Relaxed structures: GeO2

Biaxial strain was applied to GeO2 in the (0001) plane. Positive strain is tensile. The atoms and the rest of the lattice relaxed, so that the only stress is the imposed one.

GeO2 (P3121), -1.2% biaxial strain in the (0001) plane, relaxed in LDA (GPAW):
{"group": "P3_121", "cell": {"a": 4.818, "c": 5.672}, "sites": [["Ge", "3a", 0, 0.4421, "2/3"], ["O", "6c", 0.0656, 0.6811, 0.4146]]}

GeO2 (P3121), +1.2% biaxial strain in the (0001) plane, relaxed in LDA (GPAW):
{"group": "P3_121", "cell": {"a": 4.935, "c": 5.612}, "sites": [["Ge", "3a", 0, 0.4454, "2/3"], ["O", "6c", 0.0781, 0.6877, 0.4156]]}

GeO2 (P3121), +2.4% biaxial strain in the (0001) plane, relaxed in LDA (GPAW):
{"group": "P3_121", "cell": {"a": 4.994, "c": 5.582}, "sites": [["Ge", "3a", 0, 0.4473, "2/3"], ["O", "6c", 0.0844, 0.6913, 0.4164]]}

GeO2 (P3121), +2.4% biaxial strain in the (0001) plane, other dimensions held, relaxed in LDA (GPAW):
{"group": "P3_121", "cell": {"a": 4.994, "c": 5.641}, "sites": [["Ge", "3a", 0, 0.4491, "2/3"], ["O", "6c", 0.0865, 0.6924, 0.4181]]}
